Relaxed structures: Bi2AsTe

In Bi2AsTe, every Bi atom was replaced by Y or Sb. Each began in the structure of Bi2AsTe, and the atoms and the lattice relaxed within its symmetry.

Bi2AsTe (R-3m), relaxed in PBEsol (our DFT code):
{"group": "R-3m", "cell": {"a": 4.489, "c": 20.079}, "sites": [["As", "3a", 0, 0, 0], ["Bi", "6c", 0, 0, 0.2602], ["Te", "3b", 0, 0, 0.5]]}

Bi2AsTe (R-3m), relaxed in TM (VASP):
{"group": "R-3m", "cell": {"a": 4.515, "c": 19.797}, "sites": [["As", "3a", 0, 0, 0], ["Bi", "6c", 0, 0, 0.2611], ["Te", "3b", 0, 0, 0.5]]}

Bi2AsTe (R-3m), relaxed in HSE06 (our DFT code):
{"group": "R-3m", "cell": {"a": 4.491, "c": 20.359}, "sites": [["As", "3a", 0, 0, 0], ["Bi", "6c", 0, 0, 0.2601], ["Te", "3b", 0, 0, 0.5]]}

Bi2AsTe (R-3m), relaxed in LDA (SIESTA):
{"group": "R-3m", "cell": {"a": 4.473, "c": 20.208}, "sites": [["As", "3a", 0, 0, 0], ["Bi", "6c", 0, 0, 0.2594], ["Te", "3b", 0, 0, 0.5]]}

Y2AsTe (R-3m), relaxed in PBEsol (our DFT code):
{"group": "R-3m", "cell": {"a": 4.141, "c": 20.951}, "sites": [["As", "3a", 0, 0, 0], ["Te", "3b", 0, 0, 0.5], ["Y", "6c", 0, 0, 0.2605]]}

Y2AsTe (R-3m), relaxed in TM (VASP):
{"group": "R-3m", "cell": {"a": 4.162, "c": 21.074}, "sites": [["As", "3a", 0, 0, 0], ["Te", "3b", 0, 0, 0.5], ["Y", "6c", 0, 0, 0.2608]]}

Y2AsTe (R-3m), relaxed in HSE06 (our DFT code):
{"group": "R-3m", "cell": {"a": 4.187, "c": 21.093}, "sites": [["As", "3a", 0, 0, 0], ["Te", "3b", 0, 0, 0.5], ["Y", "6c", 0, 0, 0.2606]]}

Y2AsTe (R-3m), relaxed in LDA (SIESTA):
{"group": "R-3m", "cell": {"a": 4.116, "c": 20.758}, "sites": [["As", "3a", 0, 0, 0], ["Te", "3b", 0, 0, 0.5], ["Y", "6c", 0, 0, 0.2603]]}

Sb2AsTe (R-3m), relaxed in TM (VASP):
{"group": "R-3m", "cell": {"a": 4.093, "c": 21.929}, "sites": [["As", "3a", 0, 0, 0], ["Sb", "6c", 0, 0, 0.2584], ["Te", "3b", 0, 0, 0.5]]}

Sb2AsTe (R-3m), relaxed in HSE06 (our DFT code):
{"group": "R-3m", "cell": {"a": 4.242, "c": 20.941}, "sites": [["As", "3a", 0, 0, 0], ["Sb", "6c", 0, 0, 0.2587], ["Te", "3b", 0, 0, 0.5]]}

Sb2AsTe (R-3m), relaxed in LDA (SIESTA):
{"group": "R-3m", "cell": {"a": 4.191, "c": 21.412}, "sites": [["As", "3a", 0, 0, 0], ["Sb", "6c", 0, 0, 0.258], ["Te", "3b", 0, 0, 0.5]]}

Sb2AsTe (R-3m), held on the lattice of Bi2AsTe, relaxed in r2SCAN (our DFT code):
{"group": "R-3m", "cell": {"a": 4.515, "c": 20.478}, "sites": [["As", "3a", 0, 0, 0], ["Sb", "6c", 0, 0, 0.26], ["Te", "3b", 0, 0, 0.5]]}

Sb2AsTe (R-3m), held on the lattice of Bi2AsTe, relaxed in PBEsol (our DFT code):
{"group": "R-3m", "cell": {"a": 4.489, "c": 20.079}, "sites": [["As", "3a", 0, 0, 0], ["Sb", "6c", 0, 0, 0.2603], ["Te", "3b", 0, 0, 0.5]]}

Sb2AsTe (R-3m), held on the lattice of Bi2AsTe, relaxed in TM (VASP):
{"group": "R-3m", "cell": {"a": 4.514, "c": 19.81}, "sites": [["As", "3a", 0, 0, 0], ["Sb", "6c", 0, 0, 0.2614], ["Te", "3b", 0, 0, 0.5]]}

Sb2AsTe (R-3m), held on the lattice of Bi2AsTe, relaxed in HSE06 (our DFT code):
{"group": "R-3m", "cell": {"a": 4.49, "c": 20.367}, "sites": [["As", "3a", 0, 0, 0], ["Sb", "6c", 0, 0, 0.2601], ["Te", "3b", 0, 0, 0.5]]}

Sb2AsTe (R-3m), held on the lattice of Bi2AsTe, relaxed in LDA (SIESTA):
{"group": "R-3m", "cell": {"a": 4.473, "c": 20.21}, "sites": [["As", "3a", 0, 0, 0], ["Sb", "6c", 0, 0, 0.2594], ["Te", "3b", 0, 0, 0.5]]}
